Relaxed structures: Sc2GaAl3N6

In Sc2GaAl3N6, one Sc atom in 8 (site 1 of 2) was replaced by Ca, Ti or Y. All runs used one cell of 48 atoms, in which the atoms and the lattice relaxed.

Sc2GaAl3N6 (P4mm), relaxed in r2SCAN+SOC:
{"group": "P4mm", "cell": {"a": 3.021, "c": 12.653}, "sites": [["Al", "1a", 0, 0, 0.4969], ["Al", "1b", 0.5, 0.5, 0.0013], ["Al", "1b", 0.5, 0.5, 0.3405], ["Ga", "1b", 0.5, 0.5, 0.6562], ["N", "1a", 0, 0, 0.0016], ["N", "1a", 0, 0, 0.3442], ["N", "1a", 0, 0, 0.6531], ["N", "1b", 0.5, 0.5, 0.1728], ["N", "1b", 0.5, 0.5, 0.4961], ["N", "1b", 0.5, 0.5, 0.8354], ["Sc", "1a", 0, 0, 0.1725], ["Sc", "1a", 0, 0, 0.8294]]}

Ca substituting for Sc (site 1 of 2) in Sc2GaAl3N6 (P4mm), 1 in 8, relaxed in r2SCAN:
{"group": "I4mm", "cell": {"a": 6.061, "c": 25.478}, "sites": [["Al", "2a", 0, 0, 0.002], ["Al", "2a", 0, 0, 0.5028], ["Al", "4b", 0, 0.5, 0.0019], ["Al", "8c", 0.249, 0.249, 0.2503], ["Al", "8c", 0.2497, 0.2497, 0.0798], ["Ca", "2a", 0, 0, 0.3376], ["Ga", "8c", 0.2498, 0.2498, 0.423], ["N", "2a", 0, 0, 0.0777], ["N", "2a", 0, 0, 0.2463], ["N", "2a", 0, 0, 0.4275], ["N", "2a", 0, 0, 0.5778], ["N", "2a", 0, 0, 0.748], ["N", "2a", 0, 0, 0.9243], ["N", "4b", 0, 0.5, 0.0777], ["N", "4b", 0, 0.5, 0.2485], ["N", "4b", 0, 0.5, 0.4236], ["N", "8c", 0.2421, 0.2421, 0.8308], ["N", "8c", 0.2489, 0.2489, 0.0025], ["N", "8c", 0.2498, 0.2498, 0.6617], ["Sc", "2a", 0, 0, 0.1633], ["Sc", "2a", 0, 0, 0.6639], ["Sc", "2a", 0, 0, 0.8356], ["Sc", "4b", 0, 0.5, 0.1636], ["Sc", "4b", 0, 0.5, 0.335]]}

Ca substituting for Sc (site 1 of 2) in Sc2GaAl3N6 (P4mm), 1 in 8, relaxed in PBEsol:
{"group": "I4mm", "cell": {"a": 6.047, "c": 25.427}, "sites": [["Al", "2a", 0, 0, 0.0018], ["Al", "2a", 0, 0, 0.5026], ["Al", "4b", 0, 0.5, 0.0017], ["Al", "8c", 0.249, 0.249, 0.25], ["Al", "8c", 0.2497, 0.2497, 0.0802], ["Ca", "2a", 0, 0, 0.3374], ["Ga", "8c", 0.2497, 0.2497, 0.4222], ["N", "2a", 0, 0, 0.0781], ["N", "2a", 0, 0, 0.2464], ["N", "2a", 0, 0, 0.4271], ["N", "2a", 0, 0, 0.5783], ["N", "2a", 0, 0, 0.7482], ["N", "2a", 0, 0, 0.9239], ["N", "4b", 0, 0.5, 0.0781], ["N", "4b", 0, 0.5, 0.2486], ["N", "4b", 0, 0.5, 0.4232], ["N", "8c", 0.2422, 0.2422, 0.8309], ["N", "8c", 0.2489, 0.2489, 0.0024], ["N", "8c", 0.2498, 0.2498, 0.6624], ["Sc", "2a", 0, 0, 0.1635], ["Sc", "2a", 0, 0, 0.6641], ["Sc", "2a", 0, 0, 0.8356], ["Sc", "4b", 0, 0.5, 0.1638], ["Sc", "4b", 0, 0.5, 0.335]]}

Ca substituting for Sc (site 1 of 2) in Sc2GaAl3N6 (P4mm), 1 in 8, relaxed in r2SCAN+SOC:
{"group": "I4mm", "cell": {"a": 6.06, "c": 25.476}, "sites": [["Al", "2a", 0, 0, 0.002], ["Al", "2a", 0, 0, 0.5028], ["Al", "4b", 0, 0.5, 0.0019], ["Al", "8c", 0.249, 0.249, 0.2503], ["Al", "8c", 0.2497, 0.2497, 0.0798], ["Ca", "2a", 0, 0, 0.3377], ["Ga", "8c", 0.2498, 0.2498, 0.423], ["N", "2a", 0, 0, 0.0777], ["N", "2a", 0, 0, 0.2463], ["N", "2a", 0, 0, 0.4275], ["N", "2a", 0, 0, 0.5778], ["N", "2a", 0, 0, 0.748], ["N", "2a", 0, 0, 0.9243], ["N", "4b", 0, 0.5, 0.0777], ["N", "4b", 0, 0.5, 0.2485], ["N", "4b", 0, 0.5, 0.4236], ["N", "8c", 0.2421, 0.2421, 0.8308], ["N", "8c", 0.2489, 0.2489, 0.0025], ["N", "8c", 0.2498, 0.2498, 0.6617], ["Sc", "2a", 0, 0, 0.1633], ["Sc", "2a", 0, 0, 0.6639], ["Sc", "2a", 0, 0, 0.8357], ["Sc", "4b", 0, 0.5, 0.1636], ["Sc", "4b", 0, 0.5, 0.3351]]}

Ti substituting for Sc (site 1 of 2) in Sc2GaAl3N6 (P4mm), 1 in 8, relaxed in r2SCAN:
{"group": "I4mm", "cell": {"a": 6.016, "c": 25.267}, "sites": [["Al", "2a", 0, 0, 0.0012], ["Al", "2a", 0, 0, 0.5012], ["Al", "4b", 0, 0.5, 0.0014], ["Al", "8c", 0.2484, 0.2484, 0.7494], ["Al", "8c", 0.2499, 0.2499, 0.5798], ["Ga", "8c", 0.2491, 0.2491, 0.4212], ["N", "2a", 0, 0, 0.078], ["N", "2a", 0, 0, 0.2515], ["N", "2a", 0, 0, 0.4208], ["N", "2a", 0, 0, 0.578], ["N", "2a", 0, 0, 0.7499], ["N", "2a", 0, 0, 0.9231], ["N", "4b", 0, 0.5, 0.078], ["N", "4b", 0, 0.5, 0.2495], ["N", "4b", 0, 0.5, 0.4234], ["N", "8c", 0.2445, 0.2445, 0.3325], ["N", "8c", 0.2493, 0.2493, 0.5017], ["N", "8c", 0.2498, 0.2498, 0.1644], ["Sc", "2a", 0, 0, 0.1641], ["Sc", "2a", 0, 0, 0.6637], ["Sc", "2a", 0, 0, 0.8356], ["Sc", "4b", 0, 0.5, 0.1641], ["Sc", "4b", 0, 0.5, 0.3354], ["Ti", "2a", 0, 0, 0.3326]]}

Ti substituting for Sc (site 1 of 2) in Sc2GaAl3N6 (P4mm), 1 in 8, relaxed in PBEsol:
{"group": "I4mm", "cell": {"a": 6.003, "c": 25.247}, "sites": [["Al", "2a", 0, 0, 0.0012], ["Al", "2a", 0, 0, 0.5011], ["Al", "4b", 0, 0.5, 0.0013], ["Al", "8c", 0.2483, 0.2483, 0.7494], ["Al", "8c", 0.2499, 0.2499, 0.5803], ["Ga", "8c", 0.2492, 0.2492, 0.4207], ["N", "2a", 0, 0, 0.0785], ["N", "2a", 0, 0, 0.2516], ["N", "2a", 0, 0, 0.4202], ["N", "2a", 0, 0, 0.5784], ["N", "2a", 0, 0, 0.7499], ["N", "2a", 0, 0, 0.9226], ["N", "4b", 0, 0.5, 0.0784], ["N", "4b", 0, 0.5, 0.2495], ["N", "4b", 0, 0.5, 0.423], ["N", "8c", 0.2443, 0.2443, 0.3322], ["N", "8c", 0.2493, 0.2493, 0.5018], ["N", "8c", 0.2498, 0.2498, 0.1647], ["Sc", "2a", 0, 0, 0.1643], ["Sc", "2a", 0, 0, 0.6639], ["Sc", "2a", 0, 0, 0.8355], ["Sc", "4b", 0, 0.5, 0.1643], ["Sc", "4b", 0, 0.5, 0.3353], ["Ti", "2a", 0, 0, 0.3323]]}

Ti substituting for Sc (site 1 of 2) in Sc2GaAl3N6 (P4mm), 1 in 8, relaxed in r2SCAN+SOC:
{"group": "I4mm", "cell": {"a": 6.016, "c": 25.268}, "sites": [["Al", "2a", 0, 0, 0.0012], ["Al", "2a", 0, 0, 0.5012], ["Al", "4b", 0, 0.5, 0.0014], ["Al", "8c", 0.2483, 0.2483, 0.7494], ["Al", "8c", 0.2499, 0.2499, 0.5798], ["Ga", "8c", 0.2491, 0.2491, 0.4212], ["N", "2a", 0, 0, 0.078], ["N", "2a", 0, 0, 0.2515], ["N", "2a", 0, 0, 0.4208], ["N", "2a", 0, 0, 0.578], ["N", "2a", 0, 0, 0.7499], ["N", "2a", 0, 0, 0.9231], ["N", "4b", 0, 0.5, 0.078], ["N", "4b", 0, 0.5, 0.2495], ["N", "4b", 0, 0.5, 0.4234], ["N", "8c", 0.2445, 0.2445, 0.3325], ["N", "8c", 0.2493, 0.2493, 0.5018], ["N", "8c", 0.2498, 0.2498, 0.1644], ["Sc", "2a", 0, 0, 0.1641], ["Sc", "2a", 0, 0, 0.6637], ["Sc", "2a", 0, 0, 0.8356], ["Sc", "4b", 0, 0.5, 0.1641], ["Sc", "4b", 0, 0.5, 0.3354], ["Ti", "2a", 0, 0, 0.3325]]}

Y substituting for Sc (site 1 of 2) in Sc2GaAl3N6 (P4mm), 1 in 8, relaxed in r2SCAN:
{"group": "I4mm", "cell": {"a": 6.082, "c": 25.444}, "sites": [["Al", "2a", 0, 0, 0.0028], ["Al", "2a", 0, 0, 0.503], ["Al", "4b", 0, 0.5, 0.0023], ["Al", "8c", 0.2486, 0.2486, 0.7482], ["Al", "8c", 0.2496, 0.2496, 0.0803], ["Ga", "8c", 0.2476, 0.2476, 0.9239], ["N", "2a", 0, 0, 0.0781], ["N", "2a", 0, 0, 0.2467], ["N", "2a", 0, 0, 0.4273], ["N", "2a", 0, 0, 0.578], ["N", "2a", 0, 0, 0.7477], ["N", "2a", 0, 0, 0.9245], ["N", "4b", 0, 0.5, 0.0779], ["N", "4b", 0, 0.5, 0.2482], ["N", "4b", 0, 0.5, 0.4238], ["N", "8c", 0.2431, 0.2431, 0.8306], ["N", "8c", 0.249, 0.249, 0.0027], ["N", "8c", 0.2498, 0.2498, 0.6626], ["Sc", "2a", 0, 0, 0.1634], ["Sc", "2a", 0, 0, 0.6633], ["Sc", "2a", 0, 0, 0.835], ["Sc", "4b", 0, 0.5, 0.1633], ["Sc", "4b", 0, 0.5, 0.334], ["Y", "2a", 0, 0, 0.3376]]}

Y substituting for Sc (site 1 of 2) in Sc2GaAl3N6 (P4mm), 1 in 8, relaxed in PBEsol:
{"group": "I4mm", "cell": {"a": 6.066, "c": 25.408}, "sites": [["Al", "2a", 0, 0, 0.0026], ["Al", "2a", 0, 0, 0.503], ["Al", "4b", 0, 0.5, 0.0021], ["Al", "8c", 0.2488, 0.2488, 0.7482], ["Al", "8c", 0.2496, 0.2496, 0.0807], ["Ga", "8c", 0.2477, 0.2477, 0.9232], ["N", "2a", 0, 0, 0.0784], ["N", "2a", 0, 0, 0.2468], ["N", "2a", 0, 0, 0.4269], ["N", "2a", 0, 0, 0.5784], ["N", "2a", 0, 0, 0.7478], ["N", "2a", 0, 0, 0.924], ["N", "4b", 0, 0.5, 0.0783], ["N", "4b", 0, 0.5, 0.2483], ["N", "4b", 0, 0.5, 0.4233], ["N", "8c", 0.2431, 0.2431, 0.8307], ["N", "8c", 0.249, 0.249, 0.0026], ["N", "8c", 0.2498, 0.2498, 0.663], ["Sc", "2a", 0, 0, 0.1636], ["Sc", "2a", 0, 0, 0.6636], ["Sc", "2a", 0, 0, 0.835], ["Sc", "4b", 0, 0.5, 0.1636], ["Sc", "4b", 0, 0.5, 0.334], ["Y", "2a", 0, 0, 0.3376]]}

Y substituting for Sc (site 1 of 2) in Sc2GaAl3N6 (P4mm), 1 in 8, relaxed in r2SCAN+SOC:
{"group": "I4mm", "cell": {"a": 6.081, "c": 25.443}, "sites": [["Al", "2a", 0, 0, 0.0028], ["Al", "2a", 0, 0, 0.503], ["Al", "4b", 0, 0.5, 0.0023], ["Al", "8c", 0.2486, 0.2486, 0.7482], ["Al", "8c", 0.2496, 0.2496, 0.0803], ["Ga", "8c", 0.2476, 0.2476, 0.9239], ["N", "2a", 0, 0, 0.0781], ["N", "2a", 0, 0, 0.2467], ["N", "2a", 0, 0, 0.4272], ["N", "2a", 0, 0, 0.578], ["N", "2a", 0, 0, 0.7477], ["N", "2a", 0, 0, 0.9245], ["N", "4b", 0, 0.5, 0.0779], ["N", "4b", 0, 0.5, 0.2482], ["N", "4b", 0, 0.5, 0.4238], ["N", "8c", 0.2431, 0.2431, 0.8306], ["N", "8c", 0.249, 0.249, 0.0027], ["N", "8c", 0.2498, 0.2498, 0.6626], ["Sc", "2a", 0, 0, 0.1634], ["Sc", "2a", 0, 0, 0.6633], ["Sc", "2a", 0, 0, 0.835], ["Sc", "4b", 0, 0.5, 0.1633], ["Sc", "4b", 0, 0.5, 0.334], ["Y", "2a", 0, 0, 0.3376]]}
